Relaxed structures: Y2PtAg

In Y2PtAg, every Pt atom was replaced by Al, Ga or Au. Each began in the structure of Y2PtAg, and the atoms and the lattice relaxed within its symmetry.

Y2PtAg (Fm-3m), relaxed in optPBE-vdW (VASP):
{"group": "Fm-3m", "cell": {"a": 7.125}, "sites": [["Ag", "4b", 0, 0, 0.5], ["Pt", "4a", 0, 0, 0], ["Y", "8c", 0.25, 0.25, 0.25]]}

Y2PtAg (Fm-3m), relaxed in WC (GPAW):
{"group": "Fm-3m", "cell": {"a": 7.019}, "sites": [["Ag", "4b", 0, 0, 0.5], ["Pt", "4a", 0, 0, 0], ["Y", "8c", 0.25, 0.25, 0.25]]}

Y2PtAg (Fm-3m), relaxed in r2SCAN+SOC (VASP):
{"group": "Fm-3m", "cell": {"a": 7.081}, "sites": [["Ag", "4b", 0, 0, 0.5], ["Pt", "4a", 0, 0, 0], ["Y", "8c", 0.25, 0.25, 0.25]]}

Y2PtAg (Fm-3m), relaxed in HSE06 (our DFT code):
{"group": "Fm-3m", "cell": {"a": 7.102}, "sites": [["Ag", "4b", 0, 0, 0.5], ["Pt", "4a", 0, 0, 0], ["Y", "8c", 0.25, 0.25, 0.25]]}

Y2AlAg (Fm-3m), relaxed in r2SCAN (our DFT code):
{"group": "Fm-3m", "cell": {"a": 7.28}, "sites": [["Ag", "4b", 0, 0, 0.5], ["Al", "4a", 0, 0, 0], ["Y", "8c", 0.25, 0.25, 0.25]]}

Y2AlAg (Fm-3m), relaxed in PBEsol (our DFT code):
{"group": "Fm-3m", "cell": {"a": 7.201}, "sites": [["Ag", "4b", 0, 0, 0.5], ["Al", "4a", 0, 0, 0], ["Y", "8c", 0.25, 0.25, 0.25]]}

Y2AlAg (Fm-3m), relaxed in optPBE-vdW (VASP):
{"group": "Fm-3m", "cell": {"a": 7.305}, "sites": [["Ag", "4b", 0, 0, 0.5], ["Al", "4a", 0, 0, 0], ["Y", "8c", 0.25, 0.25, 0.25]]}

Y2AlAg (Fm-3m), relaxed in WC (GPAW):
{"group": "Fm-3m", "cell": {"a": 7.2}, "sites": [["Ag", "4b", 0, 0, 0.5], ["Al", "4a", 0, 0, 0], ["Y", "8c", 0.25, 0.25, 0.25]]}

Y2AlAg (Fm-3m), relaxed in r2SCAN+SOC (VASP):
{"group": "Fm-3m", "cell": {"a": 7.277}, "sites": [["Ag", "4b", 0, 0, 0.5], ["Al", "4a", 0, 0, 0], ["Y", "8c", 0.25, 0.25, 0.25]]}

Y2AlAg (Fm-3m), relaxed in HSE06 (our DFT code):
{"group": "Fm-3m", "cell": {"a": 7.299}, "sites": [["Ag", "4b", 0, 0, 0.5], ["Al", "4a", 0, 0, 0], ["Y", "8c", 0.25, 0.25, 0.25]]}

Y2GaAg (Fm-3m), relaxed in optPBE-vdW (VASP):
{"group": "Fm-3m", "cell": {"a": 7.247}, "sites": [["Ag", "4b", 0, 0, 0.5], ["Ga", "4a", 0, 0, 0], ["Y", "8c", 0.25, 0.25, 0.25]]}

Y2GaAg (Fm-3m), relaxed in WC (GPAW):
{"group": "Fm-3m", "cell": {"a": 7.137}, "sites": [["Ag", "4b", 0, 0, 0.5], ["Ga", "4a", 0, 0, 0], ["Y", "8c", 0.25, 0.25, 0.25]]}

Y2GaAg (Fm-3m), relaxed in r2SCAN+SOC (VASP):
{"group": "Fm-3m", "cell": {"a": 7.211}, "sites": [["Ag", "4b", 0, 0, 0.5], ["Ga", "4a", 0, 0, 0], ["Y", "8c", 0.25, 0.25, 0.25]]}

Y2GaAg (Fm-3m), relaxed in HSE06 (our DFT code):
{"group": "Fm-3m", "cell": {"a": 7.236}, "sites": [["Ag", "4b", 0, 0, 0.5], ["Ga", "4a", 0, 0, 0], ["Y", "8c", 0.25, 0.25, 0.25]]}

Y2AuAg (Fm-3m), relaxed in r2SCAN (our DFT code):
{"group": "Fm-3m", "cell": {"a": 7.199}, "sites": [["Ag", "4b", 0, 0, 0.5], ["Au", "4a", 0, 0, 0], ["Y", "8c", 0.25, 0.25, 0.25]]}

Y2AuAg (Fm-3m), relaxed in optPBE-vdW (VASP):
{"group": "Fm-3m", "cell": {"a": 7.242}, "sites": [["Ag", "4b", 0, 0, 0.5], ["Au", "4a", 0, 0, 0], ["Y", "8c", 0.25, 0.25, 0.25]]}

Y2AuAg (Fm-3m), relaxed in WC (GPAW):
{"group": "Fm-3m", "cell": {"a": 7.129}, "sites": [["Ag", "4b", 0, 0, 0.5], ["Au", "4a", 0, 0, 0], ["Y", "8c", 0.25, 0.25, 0.25]]}

Y2AuAg (Fm-3m), relaxed in r2SCAN+SOC (VASP):
{"group": "Fm-3m", "cell": {"a": 7.191}, "sites": [["Ag", "4b", 0, 0, 0.5], ["Au", "4a", 0, 0, 0], ["Y", "8c", 0.25, 0.25, 0.25]]}

Y2AuAg (Fm-3m), relaxed in HSE06 (our DFT code):
{"group": "Fm-3m", "cell": {"a": 7.227}, "sites": [["Ag", "4b", 0, 0, 0.5], ["Au", "4a", 0, 0, 0], ["Y", "8c", 0.25, 0.25, 0.25]]}
